Computed properties of AlBCSe (P3m1)

This crystal was built from AlBCS (P3m1; itself made from BN by substitution) by replacing S by Se.

rVV10: plane-wave DFT (our DFT code), gave the structure
r2SCAN+rVV10: meta-GGA DFT (our DFT code), relaxed for itself
LDA: plane-wave DFT (GPAW), relaxed for itself

Computing times, on virtual CPUs of a shared Intel Xeon (Granite Rapids) server
Method | k-points | One run
rVV10 (our DFT code) | 15×15×6 | 37 s on 1 CPU
LDA (GPAW) | 15×15×6 | not given
r2SCAN+rVV10 (our DFT code) | 15×15×6 | 2.1 min on 1 CPU
One run is the wall time to compute the 4-atom cell from scratch, at fixed geometry with those k-points, plus any analysis of its bands, orbitals and charges, which differs between methods.

The density of states is a broadened average over interpolated bands, and can be 20% or more from the value at the Fermi level itself. The formation energy's elemental references include diamond-cubic C. The Fermi velocity is from interpolated bands, which at times puts it 10 to 20% too low. The geometry comes from the rVV10 functional, which tends to make lattice constants too large, by up to about 3%.

data_AlBCSe
_symmetry_space_group_name_H-M 'P3m1'
_symmetry_Int_Tables_number 156
_cell_length_a 2.878
_cell_length_b 2.878
_cell_length_c 7.126
_cell_angle_alpha 90
_cell_angle_beta 90
_cell_angle_gamma 120
loop_
_atom_site_label
_atom_site_fract_x
_atom_site_fract_y
_atom_site_fract_z
B1 0.3333 0.6667 0.071
C1 0 0 0.067
Al1 0.6667 0.3333 0.8259
Se1 0 0 0.536

Property | Method and value
Formation energy (eV/atom) | rVV10 gives 0.284
Volume per atom (Å³) | rVV10 gives 12.78, r2SCAN+rVV10 gives 12.54, LDA gives 11.94
Density of states at E_F (states/eV per atom) | rVV10 gives 0.28, r2SCAN+rVV10 gives 0.21, LDA gives 0.24
Highest phonon at Γ (cm⁻¹) | rVV10 gives 956
Mean Fermi velocity (10⁵ m/s) | rVV10 gives 9.1, r2SCAN+rVV10 gives 10.7, LDA gives 9.8

It has no band gap in rVV10.

At 0 K, rVV10 finds no imaginary vibration at the zone centre. In rVV10 it is unstable against its elements.